Relaxed structures: Ta3NbC4

One point defect at a time was put into Ta3NbC4: C vacancy (next to 1 Nb and 5 Ta); Nb vacancy; Ta vacancy (site 1 of 2). The perfect cell has 32 atoms. Its lattice was held, and the atoms relaxed.

A neutral C vacancy (next to 1 Nb and 5 Ta) in Ta3NbC4 (Cmmm), 32-atom cell, relaxed in PBE (Quantum ESPRESSO):
{"group": "Imm2", "cell": {"a": 6.336, "b": 12.668, "c": 8.942}, "sites": [["C", "2a", 0, 0, 0.2486], ["C", "2a", 0, 0, 0.7512], ["C", "2b", 0, 0.5, 0.7509], ["C", "4d", 0, 0.2483, 0.7512], ["C", "4d", 0, 0.2513, 0.249], ["C", "8e", 0.2467, 0.3757, 0.0002], ["C", "8e", 0.2486, 0.1246, 0.9998], ["Nb", "2a", 0, 0, 0.5073], ["Nb", "2b", 0, 0.5, 0.5109], ["Nb", "4d", 0, 0.2498, 0.4982], ["Ta", "2a", 0, 0, 0.9932], ["Ta", "2b", 0, 0.5, 0.9888], ["Ta", "4d", 0, 0.2501, 0.0021], ["Ta", "8e", 0.2422, 0.1282, 0.7497], ["Ta", "8e", 0.2462, 0.1267, 0.2501]]}

A neutral Nb vacancy in Ta3NbC4 (Cmmm), 32-atom cell, relaxed in PBE (Quantum ESPRESSO):
{"group": "Immm", "cell": {"a": 6.336, "b": 8.942, "c": 12.668}, "sites": [["C", "4g", 0, 0.2494, 0], ["C", "4h", 0, 0.2497, 0.5], ["C", "8l", 0, 0.2478, 0.2501], ["C", "8m", 0.2441, 0, 0.1272], ["C", "8m", 0.2491, 0, 0.3763], ["Nb", "2d", 0, 0.5, 0], ["Nb", "4j", 0, 0.5, 0.2514], ["Ta", "2a", 0, 0, 0], ["Ta", "2c", 0, 0, 0.5], ["Ta", "4i", 0, 0, 0.2561], ["Ta", "16o", 0.2458, 0.2578, 0.3769]]}

A neutral Ta vacancy (site 1 of 2) in Ta3NbC4 (Cmmm), 32-atom cell, relaxed in PBE (Quantum ESPRESSO):
{"group": "Immm", "cell": {"a": 6.336, "b": 8.942, "c": 12.668}, "sites": [["C", "4g", 0, 0.2488, 0], ["C", "4h", 0, 0.2489, 0.5], ["C", "8l", 0, 0.2502, 0.2498], ["C", "8m", 0.2467, 0, 0.3761], ["C", "8m", 0.247, 0.5, 0.3721], ["Nb", "2b", 0, 0.5, 0.5], ["Nb", "2d", 0, 0.5, 0], ["Nb", "4j", 0, 0.5, 0.2432], ["Ta", "2c", 0, 0, 0.5], ["Ta", "4i", 0, 0, 0.2485], ["Ta", "16o", 0.2456, 0.242, 0.1227]]}
